Pb2Zn5STe6 (R3m)

This crystal was derived from Cd2Zn5STe6 (R3m; itself made from ZnTe by substitution) by replacing Cd by Pb.

How was it computed?
VASP relaxed the cell in PBE, with PBE PAW potentials (S, Zn, Te, Pb_d), a 450 eV cutoff, Gaussian smearing of 0.02 eV. That geometry also served for the hybrid HSE06 (VASP). A copy was also relaxed with the machine-learned potential SevenNet-0+D3(BJ).

Computing times, on virtual CPUs of a shared server
Method | k-points | One run
PBE (VASP) | 6×6×6 | 5.2 min on 6 CPUs
HSE06 (VASP) | 3×3×3 | 13 min on 12 CPUs
SevenNet-0+D3(BJ) | n/a | under 1 s on 1 CPU
One run is the wall time to compute the 14-atom cell from scratch, at fixed geometry with those k-points, plus any analysis of its bands, orbitals and charges, which differs between methods.

A machine-learned potential finds that this structure, once disturbed, distorts and gains at least 43 meV per atom. The HSE06 k-mesh misses a band edge, which was reached by a step of 0.15 eV along the PBE bands. Spin-orbit coupling is left out of the properties listed below, though the crystal holds Pb and Te. The formation energy's elemental references include the S8 molecule.

Where are the atoms?
Trigonal, R3m (No. 160, hexagonal axes), with a = 4.334 Å, c = 82.950 Å
S 3a (0, 0, 0.7475)
Zn 3a (0, 0, 0.3643), 3a (0, 0, 0.0743), 3a (0, 0, 0.7764), 3a (0, 0, 0.4865), 3a (0, 0, 0.6546)
Pb 3a (0, 0, 0.2057), 3a (0, 0, 0.9340)
Te 3a (0, 0, 0.0415), 3a (0, 0, 0.4539), 3a (0, 0, 0.1643), 3a (0, 0, 0.8935), 3a (0, 0, 0.6218), 3a (0, 0, 0.3316)

What is known of its stability?
At 0 K, SevenNet-0+D3(BJ) finds a vibration that is very soft or unstable.

What does the calculation predict?
Property | Method and value
Band gap (eV) | PBE gives 0.00, HSE06 gives 0.39
Formation energy (eV/atom) | PBE gives −0.382, SevenNet-0+D3(BJ) gives −0.366
Volume per atom (Å³) | PBE gives 32.13, SevenNet-0+D3(BJ) gives 30.81

It has no band gap in PBE. mBJ in the program VASP has no result, as it failed a test of convergence.